Relaxed structures: Au

A uniaxial stress strained pure Au along [110]. Positive strain is tensile. The atoms and the rest of the lattice relaxed, so that the only stress is the imposed one.

Au (Fm-3m), +1% uniaxial strain along [110], relaxed in r2SCAN (our DFT code):
{"group": "Immm", "cell": {"a": 2.914, "b": 2.945, "c": 4.092}, "sites": [["Au", "2a", 0, 0, 0]]}

Au (Fm-3m), +1% uniaxial strain along [110], relaxed in PBEsol (our DFT code):
{"group": "Immm", "cell": {"a": 2.89, "b": 2.916, "c": 4.045}, "sites": [["Au", "2a", 0, 0, 0]]}

Au (Fm-3m), +1% uniaxial strain along [110], relaxed in AM05 (VASP):
{"group": "Immm", "cell": {"a": 2.885, "b": 2.91, "c": 4.036}, "sites": [["Au", "2a", 0, 0, 0]]}

Au (Fm-3m), +1% uniaxial strain along [110], relaxed in vdW-DF3-opt2 (Quantum ESPRESSO):
{"group": "Immm", "cell": {"a": 2.915, "b": 2.942, "c": 4.081}, "sites": [["Au", "2a", 0, 0, 0]]}

Au (Fm-3m), +1% uniaxial strain along [110], relaxed in WC (SIESTA):
{"group": "Immm", "cell": {"a": 2.898, "b": 2.923, "c": 4.056}, "sites": [["Au", "2a", 0, 0, 0]]}

Au (Fm-3m), +2% uniaxial strain along [110], relaxed in r2SCAN (our DFT code):
{"group": "Immm", "cell": {"a": 2.912, "b": 2.975, "c": 4.062}, "sites": [["Au", "2a", 0, 0, 0]]}

Au (Fm-3m), +2% uniaxial strain along [110], relaxed in PBEsol (our DFT code):
{"group": "Immm", "cell": {"a": 2.892, "b": 2.945, "c": 4.01}, "sites": [["Au", "2a", 0, 0, 0]]}

Au (Fm-3m), +2% uniaxial strain along [110], relaxed in AM05 (VASP):
{"group": "Immm", "cell": {"a": 2.887, "b": 2.939, "c": 4.001}, "sites": [["Au", "2a", 0, 0, 0]]}

Au (Fm-3m), +2% uniaxial strain along [110], relaxed in vdW-DF3-opt2 (Quantum ESPRESSO):
{"group": "Immm", "cell": {"a": 2.915, "b": 2.971, "c": 4.049}, "sites": [["Au", "2a", 0, 0, 0]]}

Au (Fm-3m), +2% uniaxial strain along [110], relaxed in WC (SIESTA):
{"group": "Immm", "cell": {"a": 2.902, "b": 2.952, "c": 4.017}, "sites": [["Au", "2a", 0, 0, 0]]}

Au (Fm-3m), +3% uniaxial strain along [110], relaxed in r2SCAN (our DFT code):
{"group": "Immm", "cell": {"a": 2.909, "b": 3.004, "c": 4.034}, "sites": [["Au", "2a", 0, 0, 0]]}

Au (Fm-3m), +3% uniaxial strain along [110], relaxed in vdW-DF3-opt2 (Quantum ESPRESSO):
{"group": "Immm", "cell": {"a": 2.914, "b": 3.0, "c": 4.019}, "sites": [["Au", "2a", 0, 0, 0]]}

Au (Fm-3m), +3% uniaxial strain along [110], other dimensions held, relaxed in r2SCAN (our DFT code):
{"group": "Immm", "cell": {"a": 2.916, "b": 3.004, "c": 4.124}, "sites": [["Au", "2a", 0, 0, 0]]}

Au (Fm-3m), +3% uniaxial strain along [110], other dimensions held, relaxed in PBEsol (our DFT code):
{"group": "Immm", "cell": {"a": 2.887, "b": 2.974, "c": 4.083}, "sites": [["Au", "2a", 0, 0, 0]]}

Au (Fm-3m), +3% uniaxial strain along [110], other dimensions held, relaxed in AM05 (VASP):
{"group": "Immm", "cell": {"a": 2.882, "b": 2.968, "c": 4.075}, "sites": [["Au", "2a", 0, 0, 0]]}

Au (Fm-3m), +3% uniaxial strain along [110], other dimensions held, relaxed in vdW-DF3-opt2 (Quantum ESPRESSO):
{"group": "Immm", "cell": {"a": 2.913, "b": 3.0, "c": 4.12}, "sites": [["Au", "2a", 0, 0, 0]]}

Au (Fm-3m), +3% uniaxial strain along [110], other dimensions held, relaxed in WC (SIESTA):
{"group": "Immm", "cell": {"a": 2.894, "b": 2.98, "c": 4.092}, "sites": [["Au", "2a", 0, 0, 0]]}
